Relaxed structures: Al4PSb3

The amount of Te in Al4PSb3 was varied, by putting it in place of one Sb atom (site 3 of 3) in cells of 32 and 16 atoms. In each cell the atoms and the lattice relaxed.

Al4PSb3 (Cm), relaxed in SCAN (VASP):
{"group": "Cm", "cell": {"a": 15.728, "b": 4.225, "c": 7.318, "beta": 117.67}, "sites": [["Al", "2a", 0.0015, 0, 0.6493], ["Al", "2a", 0.0096, 0.5, 0.1959], ["Al", "2a", 0.2364, 0, 0.5715], ["Al", "2a", 0.2509, 0.5, 0.081], ["P", "2a", 0.062, 0, 0.3989], ["Sb", "2a", 0.0624, 0.5, 0.8947], ["Sb", "2a", 0.3091, 0.5, 0.4775], ["Sb", "2a", 0.3183, 0, 0.9816]]}

Te substituting for Sb (site 3 of 3) in Al4PSb3 (Cm), 8.33% Te, relaxed in PBEsol (VASP):
32
Lattice="-3.3969 4.2777 6.4328 3.3969 4.2777 -6.4328 -12.2671 -4.2777 -6.3921" pbc="T T T"
Al -6.928 0.073 -9.081
Al -3.23 2.139 -8.702
Sb -8.817 -0.026 -7.278
Al -8.394 2.139 -5.816
Al -0.644 4.282 -5.764
Al -8.44 -2.139 -5.727
Al -5.212 -0.009 -5.291
Al -5.212 4.287 -5.291
P -6.29 2.139 -4.675
P 1.514 4.291 -4.667
Sb -10.639 -2.139 -4.228
Te -10.614 2.139 -4.17
Sb -2.777 4.288 -4.186
Al -2.505 2.139 -2.715
Al -2.497 6.417 -2.681
Al -10.325 -0.073 -2.649
Al -6.617 2.139 -2.28
Al 1.16 4.274 -2.286
Sb -7.986 0.008 -1.484
Sb -0.183 2.139 -1.486
Sb -7.986 4.27 -1.484
Sb -0.161 6.417 -1.458
Sb -4.343 2.139 -0.862
Sb -12.214 0.026 -0.845
Sb -4.353 6.417 -0.847
Al -4.041 4.273 0.669
Al -0.847 2.139 1.123
Al -0.919 6.417 1.124
P -9.689 2.139 1.773
P -1.883 4.264 1.766
Sb -6.174 4.267 2.247
Al -2.237 4.282 4.147

Te substituting for Sb (site 3 of 3) in Al4PSb3 (Cm), 16.7% Te, relaxed in PBEsol (VASP):
16
Lattice="-4.4092 -2.0842 -6.3876 -7.8139 2.0919 0.0369 3.4483 4.3547 -6.5186" pbc="T T T"
P -2.831 2.258 -11.124
Te -7.136 2.202 -10.624
Al -6.845 4.412 -9.104
Al -3.195 2.201 -8.748
Sb -4.562 0.095 -7.904
Sb -4.507 4.349 -7.924
Sb -8.757 0.05 -7.258
Sb -0.917 2.169 -7.333
Al -0.521 4.349 -5.89
Al -8.392 2.158 -5.718
Al -5.243 0.016 -5.299
Al -5.281 4.278 -5.343
P -6.245 2.149 -4.643
Sb -2.772 0.002 -4.251
Al -2.484 2.087 -2.695
Al -6.628 2.128 -2.274

Te substituting for Sb (site 3 of 3) in Al4PSb3 (Cm), 16.7% Te, relaxed in SCAN (VASP):
16
Lattice="-4.4307 -2.0882 -6.397 -7.8385 2.0946 0.028 3.4487 4.3489 -6.5121" pbc="T T T"
P -2.853 2.258 -11.132
Te -7.161 2.189 -10.636
Al -6.886 4.393 -9.111
Al -3.225 2.188 -8.753
Sb -4.594 0.078 -7.913
Sb -4.545 4.338 -7.938
Sb -8.809 0.047 -7.27
Sb -0.941 2.162 -7.342
Al -0.519 4.34 -5.899
Al -8.435 2.159 -5.731
Al -5.242 0.026 -5.298
Al -5.28 4.288 -5.342
P -6.277 2.162 -4.664
Sb -2.779 0.004 -4.234
Al -2.503 2.091 -2.681
Al -6.656 2.121 -2.291
